Cr5Ga11Al2 (Amm2)

The starting structure is that of Nb5Ga13 (Cmmm), with Nb replaced by Cr, and the Ga on one of its sites replaced by Al.

VASP relaxed the atoms and the lattice in PBE, with PBE PAW potentials (Al, Cr_pv, Ga_d), a 520 eV cutoff, Gaussian smearing of 0.1 eV and 7×7×7 k-points along the computed cell's own vectors. The spins are collinear and spin–orbit coupling is left out, so no moment has an orbital part. An atom's moment is the part within a sphere round it, so the atoms' moments needn't add up to the cell's. In a test, such moments on V to Ni lay typically 0.2 to 0.4 μB from measured ordered moments. In a test, a search of spin orders like the one below ended with antiparallel spins for three in four known antiferromagnets, and with parallel ones for seven in eight ferromagnets.

Computing times, on virtual CPUs of a shared Intel Xeon server
Method | k-points | Work | Runs | Total CPU time
PBE (VASP) | 7×7×7 | 1 cell of 18 atoms, relaxed | 9 | 18 h
A total includes any relaxation, mostly from another method's geometry, and further runs for band edges, spin states, other properties or references, whose cells and meshes can differ.

The relaxed crystal lies within 0.1 Å of the higher symmetry Cmmm. In a test of crystals so near a higher symmetry, about one in twenty had stopped over 1 meV per atom short of its minimum. The PBE formation energy is against the pure elements, each relaxed by the same method, and has no fitted corrections. In a test on known compounds, such values lay typically 0.05 eV per atom from measured enthalpies, and over 0.18 in one case of ten. It doesn't show whether the crystal is stable against other compounds.

The crystal is orthorhombic, Amm2 (No. 38), with a = 3.761 Å, b = 3.763 Å, c = 37.655 Å. These and the sites are of the conventional cell, and the computed one has 18 atoms.

Element | Site | Position | Spin moment in PBE (μB)
Al | 2a | 0, 0, 0.9449 | 0.00
Al | 2a | 0, 0, 0.0551 | 0.00
Cr | 2b | 1/2, 0, 0.1094 | 2.26
Cr | 2b | 1/2, 0, 0.8903 | 2.04
Cr | 2a | 0, 0, 0.2813 | 2.36
Cr | 2a | 0, 0, 0.7191 | −2.41
Cr | 2a | 0, 0, 0.5000 | −2.16
Ga | 2b | 1/2, 0, 0.4452 | −0.01
Ga | 2b | 1/2, 0, 0.5549 | −0.01
Ga | 2b | 1/2, 0, 0.3342 | −0.07
Ga | 2b | 1/2, 0, 0.6663 | 0.01
Ga | 2b | 1/2, 0, 0.2263 | 0.05
Ga | 2b | 1/2, 0, 0 | 0.06
Ga | 2a | 0, 0, 0.8334 | −0.10
Ga | 2a | 0, 0, 0.1664 | 0.01
Ga | 2a | 0, 0, 0.6102 | −0.06
Ga | 2a | 0, 0, 0.3901 | −0.07
Ga | 2b | 1/2, 0, 0.7730 | −0.06

Property | Method and value
Net spin moment of the 18-atom cell | PBE gives 1.83 μB
Formation energy | PBE gives −0.013 eV/atom
Volume | PBE gives 14.80 Å³ per atom

In PBE the state given has antiparallel spins that don't cancel, and no gap or one of under 0.1 eV. Its spins started with sizes of 3 μB on Cr. The crystal was first relaxed from a start with parallel spins, and two other patterns of signs were then tried at that geometry. The lower lay 46 meV per atom of Cr below the first state, so it was relaxed in its turn and is the one given. The first had parallel spins, with a net moment of 6.91 μB for this cell. An order that wasn't tried may lie lower. The relaxation kept the symmetry of the atoms and their starting spins. Any distortions of under 0.02 Å were then averaged out. The crystal started in the space group Cmmm and ended in Amm2. That change may belong to this one state at 0 K, and need not be seen in a sample.